Computed properties of Bi3SbS3Te3 (R3m)

The starting structure is that of Bi2Te3 (R-3m), with 1/4 of the Bi replaced by Sb and 1/2 of the Te replaced by S in one ordered arrangement.

VASP relaxed the cell in PBE+D3(BJ), with PBE PAW potentials (S, Sb, Te, Bi_d), a 450 eV cutoff, Gaussian smearing of 0.02 eV. That geometry also served for r2SCAN (VASP). A copy was also relaxed with the machine-learned potential SevenNet-0+D3(BJ).

Computing times, on virtual CPUs of a shared server
Method | k-points | One run
PBE+D3(BJ) (VASP) | 7×7×7 | 3.8 min on 4 CPUs
r2SCAN (VASP) | 7×7×7 | 21 min on 6 CPUs
SevenNet-0+D3(BJ) | n/a | under 1 s on 1 CPU
One run is the wall time to compute the 10-atom cell from scratch, at fixed geometry with those k-points, plus any analysis of its bands, orbitals and charges, which differs between methods.

Spin-orbit coupling is left out of the properties listed below, though the crystal holds Bi and Te. The formation energy's elemental references include the S8 molecule. In PBE+D3(BJ), the conduction edge lies off the points of symmetry and was only roughly located, which at times puts the electron mass 10% or more off. In PBE+D3(BJ), the valence edge lies off the points of symmetry and was only roughly located, which at times puts the hole mass 10% or more off. A review of the runs doubts the harmonic-mean hole mass and band gap from PBE+D3(BJ) (VASP) and r2SCAN (VASP), as the k-points may have missed a band edge, or a crossing of bands.

The crystal is trigonal (R3m). Its primitive cell in POSCAR format:
Bi3SbS3Te3
1.0
3.6036 -2.0806 0
0 -4.1611 0
-1.2012 2.0806 -19.1398
S Sb Te Bi
3 1 3 3
Direct
0.1085 0.1085 0.3256
0.4931 0.4931 0.4794
0.4001 0.4001 0.2002
0.7972 0.7972 0.3915
0.6035 0.6035 0.8105
0.0062 0.0062 0.0186
0.889 0.889 0.667
0.71 0.71 0.1301
0.1901 0.1901 0.5702
0.3023 0.3023 0.907

At 0 K, SevenNet-0+D3(BJ) finds a vibration that is very soft or unstable.

Property | PBE+D3(BJ) | SevenNet-0+D3(BJ) | r2SCAN
Band gap (eV) | 0.50 | n/a | 0.58
Formation energy (eV/atom) | −0.285 | −0.310 | n/a
Volume per atom (Å³) | 28.70 | 28.40 | n/a
Harmonic-mean electron mass (m_e) | 0.461 | n/a | 0.562
Harmonic-mean hole mass (m_e) | 0.37 | n/a | 0.46

In PBE+D3(BJ) the gap is direct; the conduction edge is mainly Sb p and Te p.